Trigonal Gd2Fe12Co3Al2 from first principles

The starting structure is that of Pr2Fe15Al2 (R-3m), with Pr replaced by Gd, and the Fe on one of its sites replaced by Co.

VASP relaxed the atoms and the lattice in PBE+U, with PBE PAW potentials (Al, Fe_pv, Co, Gd), a 520 eV cutoff, Gaussian smearing of 0.1 eV, U = 6 eV on Gd f and 4×4×4 k-points along the computed cell's own vectors. The spins are collinear and spin–orbit coupling is left out, so no moment has an orbital part. An atom's moment is the part within a sphere round it, so the atoms' moments needn't add up to the cell's. In a test, such moments on V to Ni lay typically 0.2 to 0.4 μB from measured ordered moments. In a test, a search of spin orders like the one below ended with antiparallel spins for three in four known antiferromagnets, and with parallel ones for seven in eight ferromagnets.

Computing times, on virtual CPUs of a shared server
Method | k-points | Work | Runs | Total CPU time
PBE+U (VASP) | 4×4×4 | 1 cell of 19 atoms, relaxed | 3 | 4.9 h
A total includes any relaxation, mostly from another method's geometry, and further runs for band edges, spin states, other properties or references, whose cells and meshes can differ.

The PBE+U formation energy is against the pure elements, each relaxed by the same method, and has no fitted corrections. In a test on known compounds, such values lay typically 0.05 eV per atom from measured enthalpies, and over 0.18 in one case of ten. It doesn't show whether the crystal is stable against other compounds.

The crystal is trigonal (R-3m). Its 19-atom cell in POSCAR format:
Gd2Fe12Co3Al2
1.0
4.2181 2.4353 4.1925
-4.2181 2.4353 4.1925
0 -4.8707 4.1925
Al Fe Co Gd
2 12 3 2
Direct
0.8979 0.8979 0.8979
0.1021 0.1021 0.1021
0.2937 0 0.7063
0.7063 0.2937 0
0 0.7063 0.2937
0.2937 0.7063 0
0 0.2937 0.7063
0.7063 0 0.2937
0.3409 0.8412 0.3409
0.3409 0.3409 0.8412
0.8412 0.3409 0.3409
0.6591 0.1588 0.6591
0.6591 0.6591 0.1588
0.1588 0.6591 0.6591
0 0.5 0
0 0 0.5
0.5 0 0
0.6512 0.6512 0.6512
0.3488 0.3488 0.3488

Spin moments in μB, in the same order of atoms:
PBE+U: −0.07 −0.07 2.37 2.37 2.37 2.37 2.37 2.37 2.24 2.24 2.24 2.24 2.24 2.24 1.30 1.30 1.30 −7.07 −7.07

Net spin moment of the 19-atom cell: PBE+U gives 15.41 μB
Formation energy: PBE+U gives −0.113 eV/atom
Volume: PBE+U gives 13.60 Å³ per atom

In PBE+U the state given has antiparallel spins that don't cancel, and no gap or one of under 0.1 eV. Its spins started with sizes of 3 μB on Fe, 2.5 μB on Co and 7 μB on Gd. The crystal was first relaxed from a start with the spin of Gd opposed to those of the 3d metals, and one other pattern of signs was then tried at that geometry. The first state is the one given. The other had parallel spins, with a net moment of 43.62 μB for this cell, and lay 32 meV per atom of Co, Fe or Gd above it. An order that wasn't tried may lie lower. The relaxation kept the symmetry of the atoms and their starting spins. Any distortions of under 0.02 Å were then averaged out.